Relaxed structures: VO2

In VO2, every O atom was replaced by S or Se. Each began in the structure of VO2, and the atoms and the lattice relaxed within its symmetry.

VO2 (P42/mnm), spin-polarized, relaxed in N12 (VASP):
{"group": "P4_2/mnm", "cell": {"a": 4.521, "c": 2.804}, "sites": [["O", "4f", 0.2002, 0.7998, 0.5], ["V", "2a", 0, 0, 0]]}

VS2 (P42/mnm), relaxed in HSE06 (our DFT code):
{"group": "P4_2/mnm", "cell": {"a": 5.688, "c": 3.134}, "sites": [["S", "4f", 0.2032, 0.7968, 0.5], ["V", "2a", 0, 0, 0]]}

VSe2 (P42/mnm), spin-polarized, relaxed in N12 (VASP):
{"group": "P4_2/mnm", "cell": {"a": 5.975, "c": 3.227}, "sites": [["Se", "4f", 0.2085, 0.7915, 0.5], ["V", "2a", 0, 0, 0]]}

VSe2 (P42/mnm), spin-polarized, relaxed in LDA (SIESTA):
{"group": "P4_2/mnm", "cell": {"a": 5.97, "c": 3.318}, "sites": [["Se", "4f", 0.2074, 0.7926, 0.5], ["V", "2a", 0, 0, 0]]}
